Relaxed structures: ScInN2

In ScInN2, every Sc atom was replaced by Al or Y. Each began in the structure of ScInN2, and the atoms and the lattice relaxed within its symmetry.

AlInN2 (R-3m), relaxed in PBEsol (VASP):
{"group": "R-3m", "cell": {"a": 3.075, "c": 30.552}, "sites": [["Al", "6c", 0, 0, 0.3711], ["In", "6c", 0, 0, 0.121], ["N", "3a", 0, 0, 0], ["N", "3b", 0, 0, 0.5], ["N", "6c", 0, 0, 0.2596]]}

YInN2 (R-3m), relaxed in PBEsol (VASP):
{"group": "R-3m", "cell": {"a": 3.387, "c": 32.411}, "sites": [["In", "6c", 0, 0, 0.1258], ["N", "3a", 0, 0, 0], ["N", "3b", 0, 0, 0.5], ["N", "6c", 0, 0, 0.2484], ["Y", "6c", 0, 0, 0.3771]]}

YInN2 (R-3m), held on the lattice of ScInN2, relaxed in PBEsol (VASP):
{"group": "R-3m", "cell": {"a": 3.237, "c": 31.413}, "sites": [["In", "6c", 0, 0, 0.1259], ["N", "3a", 0, 0, 0], ["N", "3b", 0, 0, 0.5], ["N", "6c", 0, 0, 0.2478], ["Y", "6c", 0, 0, 0.3772]]}
